Relaxed structures: GaInP2

In GaInP2, every P atom was replaced by N, As or Sb. Each began in the structure of GaInP2, and the atoms and the lattice relaxed within its symmetry.

GaInAs2 (P3m1), relaxed in LDA:
{"group": "P3m1", "cell": {"a": 4.098, "c": 13.566}, "sites": [["As", "1a", 0, 0, 0.4357], ["As", "1a", 0, 0, 0.937], ["As", "1c", "2/3", "1/3", 0.1725], ["As", "1c", "2/3", "1/3", 0.7004], ["Ga", "1a", 0, 0, 0.7566], ["Ga", "1c", "2/3", "1/3", 0.9933], ["In", "1a", 0, 0, 0.2445], ["In", "1c", "2/3", "1/3", 0.508]]}

GaInSb2 (P3m1), relaxed in LDA:
{"group": "P3m1", "cell": {"a": 4.412, "c": 14.531}, "sites": [["Ga", "1a", 0, 0, 0.7554], ["Ga", "1c", "2/3", "1/3", 0.9923], ["In", "1a", 0, 0, 0.2451], ["In", "1c", "2/3", "1/3", 0.508], ["Sb", "1a", 0, 0, 0.4363], ["Sb", "1a", 0, 0, 0.9373], ["Sb", "1c", "2/3", "1/3", 0.1736], ["Sb", "1c", "2/3", "1/3", 0.7]]}

GaInAs2 (P3m1), held on the lattice of GaInP2, relaxed in LDA:
{"group": "P3m1", "cell": {"a": 3.951, "c": 13.085}, "sites": [["As", "1a", 0, 0, 0.4355], ["As", "1a", 0, 0, 0.937], ["As", "1c", "2/3", "1/3", 0.1709], ["As", "1c", "2/3", "1/3", 0.7017], ["Ga", "1a", 0, 0, 0.7564], ["Ga", "1c", "2/3", "1/3", 0.9919], ["In", "1a", 0, 0, 0.245], ["In", "1c", "2/3", "1/3", 0.5097]]}
